Relaxed structures: TaNb5P6

Films of TaNb5P6 with (010) faces were cut to different thicknesses. Each has the bulk's composition, and bare surfaces. Indices refer to the conventional cell of the ordered crystal (Imm2). On the tetragonal axes of the simpler crystal in which Nb and Ta aren't told apart, (010) is of the type {100}. The in-plane lattice was held at the bulk's, and all atoms relaxed.

The (010) surface of TaNb5P6 (Imm2), 5.0 Å film, relaxed in PBE (GPAW):
12
Lattice="11.4205 0 0 0 3.3405 0 0 0 16.349" pbc="T T F"
P 9.652 0 6.499
Nb 2.657 0 6.589
Nb 0.06 1.67 6.576
P 6.721 1.67 6.58
P 0.871 0 8.175
Nb 5.707 0 8.175
P 3.679 1.67 8.175
Ta 8.618 1.67 8.175
Nb 2.657 0 9.76
Nb 0.06 1.67 9.773
P 6.721 1.67 9.77
P 9.652 0 9.85

The (010) surface of TaNb5P6 (Imm2), 10.0 Å film, relaxed in PBE (GPAW):
24
Lattice="11.4205 0 0 0 3.3405 0 0 0 21.3675" pbc="T T F"
P 9.711 0 6.466
P 6.719 1.67 6.457
Nb 2.65 0 6.683
Nb 0.118 1.67 6.673
Nb 5.704 0 8.047
Ta 8.596 1.67 8.027
P 3.725 1.67 8.185
P 0.9 0 8.322
P 6.649 1.67 9.734
P 9.475 0 9.793
Nb 2.835 0 9.923
Nb 11.392 1.67 9.959
Nb 5.682 0 11.409
Nb 8.545 1.67 11.444
P 0.939 0 11.633
P 3.764 1.67 11.575
P 6.61 1.67 13.045
P 9.436 0 13.182
Ta 2.886 0 13.341
Nb 11.414 1.67 13.321
Nb 5.829 0 14.695
Nb 8.36 1.67 14.685
P 1.009 0 14.911
P 4.001 1.67 14.901

The (010) surface of TaNb5P6 (Imm2), 15.1 Å film, relaxed in PBE (GPAW):
36
Lattice="11.4205 0 0 0 3.3405 0 0 0 26.386" pbc="T T F"
P 9.699 0 6.494
P 6.722 1.67 6.499
Nb 2.649 0 6.626
Nb 0.107 1.67 6.632
Nb 5.721 0 8.102
P 3.739 1.67 8.138
Ta 8.594 1.67 8.068
P 0.911 0 8.276
P 9.471 0 9.831
P 6.656 1.67 9.797
Nb 2.854 0 9.861
Nb 11.388 1.67 9.895
P 0.942 0 11.54
Nb 5.714 0 11.498
P 3.804 1.67 11.52
Nb 8.547 1.67 11.504
Ta 2.857 0 13.193
P 9.492 0 13.193
P 6.643 1.67 13.193
Nb 11.401 1.67 13.193
P 0.942 0 14.846
Nb 5.714 0 14.888
P 3.804 1.67 14.866
Nb 8.547 1.67 14.882
Nb 2.854 0 16.525
Nb 11.388 1.67 16.491
P 9.471 0 16.555
P 6.656 1.67 16.589
P 0.911 0 18.11
P 3.739 1.67 18.248
Nb 5.721 0 18.284
Ta 8.594 1.67 18.318
Nb 2.649 0 19.76
Nb 0.107 1.67 19.754
P 9.699 0 19.892
P 6.722 1.67 19.887
